Relaxed structures: Si6C5Ge

In Si6C5Ge, one Si atom in 18 (site 3 of 3) was replaced by P, Sn or Pb. All runs used one cell of 36 atoms, in which the atoms and the lattice relaxed.

Si6C5Ge (P31m), relaxed in r2SCAN (VASP):
{"group": "P31m", "cell": {"a": 5.556, "c": 5.276}, "sites": [["C", "2b", "1/3", "2/3", 0.3767], ["C", "3c", 0, 0.3492, 0.8755], ["Ge", "1a", 0, 0, 0.3714], ["Si", "1a", 0, 0, 0.943], ["Si", "2b", "1/3", "2/3", 0.0088], ["Si", "3c", 0, 0.3815, 0.5127]]}

P substituting for Si (site 3 of 3) in Si6C5Ge (P31m), 1 in 18, relaxed in r2SCAN (VASP):
{"group": "R3m", "cell": {"a": 9.662, "c": 15.737}, "sites": [["C", "9b", 0.2133, 0.4265, 0.6261], ["C", "9b", 0.2169, 0.4337, 0.2925], ["C", "9b", 0.217, 0.434, 0.9575], ["C", "18c", 0.0009, 0.334, 0.1256], ["Ge", "3a", 0, 0, 0.1206], ["Ge", "3a", 0, 0, 0.4574], ["Ge", "3a", 0, 0, 0.7949], ["P", "3a", 0, 0, 0.9775], ["Si", "3a", 0, 0, 0.3138], ["Si", "3a", 0, 0, 0.6499], ["Si", "9b", 0.2049, 0.4097, 0.5045], ["Si", "9b", 0.2058, 0.4117, 0.8361], ["Si", "9b", 0.2065, 0.4129, 0.1713], ["Si", "18c", 0.0004, 0.335, 0.0031]]}

P substituting for Si (site 3 of 3) in Si6C5Ge (P31m), 1 in 18, relaxed in PBE (Quantum ESPRESSO):
{"group": "R3m", "cell": {"a": 9.715, "c": 15.821}, "sites": [["C", "9b", 0.2134, 0.4268, 0.6261], ["C", "9b", 0.2168, 0.4336, 0.2926], ["C", "9b", 0.2169, 0.4339, 0.9576], ["C", "18c", 0.0009, 0.334, 0.1256], ["Ge", "3a", 0, 0, 0.1208], ["Ge", "3a", 0, 0, 0.4575], ["Ge", "3a", 0, 0, 0.7948], ["P", "3a", 0, 0, 0.9769], ["Si", "3a", 0, 0, 0.3131], ["Si", "3a", 0, 0, 0.6491], ["Si", "9b", 0.2044, 0.4089, 0.5046], ["Si", "9b", 0.2054, 0.4107, 0.8362], ["Si", "9b", 0.206, 0.412, 0.1714], ["Si", "18c", 0.0005, 0.335, 0.0031]]}

Sn substituting for Si (site 3 of 3) in Si6C5Ge (P31m), 1 in 18, relaxed in r2SCAN (VASP):
{"group": "R3m", "cell": {"a": 9.712, "c": 15.889}, "sites": [["C", "9b", 0.2057, 0.4114, 0.6231], ["C", "9b", 0.2154, 0.4309, 0.9593], ["C", "9b", 0.2165, 0.4329, 0.2916], ["C", "18c", 0.0003, 0.3337, 0.7916], ["Ge", "3a", 0, 0, 0.1347], ["Ge", "3a", 0, 0, 0.4572], ["Ge", "3a", 0, 0, 0.7917], ["Si", "3a", 0, 0, 0.3138], ["Si", "3a", 0, 0, 0.6479], ["Si", "9b", 0.2043, 0.4087, 0.5033], ["Si", "9b", 0.2046, 0.4092, 0.8383], ["Si", "9b", 0.206, 0.4121, 0.1704], ["Si", "18c", 0.0037, 0.3352, 0.3358], ["Sn", "3a", 0, 0, 0.9816]]}

Sn substituting for Si (site 3 of 3) in Si6C5Ge (P31m), 1 in 18, relaxed in PBE (Quantum ESPRESSO):
{"group": "R3m", "cell": {"a": 9.768, "c": 15.981}, "sites": [["C", "9b", 0.2054, 0.4108, 0.6231], ["C", "9b", 0.2154, 0.4308, 0.9594], ["C", "9b", 0.2164, 0.4328, 0.2916], ["C", "18c", 0, 0.333, 0.1249], ["Ge", "3a", 0, 0, 0.1351], ["Ge", "3a", 0, 0, 0.4573], ["Ge", "3a", 0, 0, 0.7914], ["Si", "3a", 0, 0, 0.3133], ["Si", "3a", 0, 0, 0.6469], ["Si", "9b", 0.204, 0.4079, 0.5034], ["Si", "9b", 0.204, 0.408, 0.8385], ["Si", "9b", 0.2055, 0.4111, 0.1705], ["Si", "18c", 0.0038, 0.3351, 0.3359], ["Sn", "3a", 0, 0, 0.9814]]}

Pb substituting for Si (site 3 of 3) in Si6C5Ge (P31m), 1 in 18, relaxed in r2SCAN (VASP):
{"group": "R3m", "cell": {"a": 9.739, "c": 15.918}, "sites": [["C", "9b", 0.2023, 0.4045, 0.6221], ["C", "9b", 0.2147, 0.4295, 0.9595], ["C", "9b", 0.2162, 0.4325, 0.2913], ["C", "18c", 0.0004, 0.3337, 0.7913], ["Ge", "3a", 0, 0, 0.1403], ["Ge", "3a", 0, 0, 0.4572], ["Ge", "3a", 0, 0, 0.7917], ["Pb", "3a", 0, 0, 0.9853], ["Si", "3a", 0, 0, 0.3138], ["Si", "3a", 0, 0, 0.6478], ["Si", "9b", 0.2036, 0.4073, 0.8385], ["Si", "9b", 0.2041, 0.4082, 0.5029], ["Si", "9b", 0.206, 0.4119, 0.1701], ["Si", "18c", 0.0046, 0.3356, 0.3355]]}

Pb substituting for Si (site 3 of 3) in Si6C5Ge (P31m), 1 in 18, relaxed in PBE (Quantum ESPRESSO):
{"group": "R3m", "cell": {"a": 9.796, "c": 16.01}, "sites": [["C", "9b", 0.2019, 0.4038, 0.6221], ["C", "9b", 0.2148, 0.4296, 0.9596], ["C", "9b", 0.2162, 0.4323, 0.2913], ["C", "18c", 0.0005, 0.3338, 0.7911], ["Ge", "3a", 0, 0, 0.1408], ["Ge", "3a", 0, 0, 0.4574], ["Ge", "3a", 0, 0, 0.7914], ["Pb", "3a", 0, 0, 0.9851], ["Si", "3a", 0, 0, 0.3134], ["Si", "3a", 0, 0, 0.6469], ["Si", "9b", 0.2031, 0.4061, 0.8387], ["Si", "9b", 0.2037, 0.4075, 0.5029], ["Si", "9b", 0.2054, 0.4109, 0.1702], ["Si", "18c", 0.0047, 0.3356, 0.3356]]}
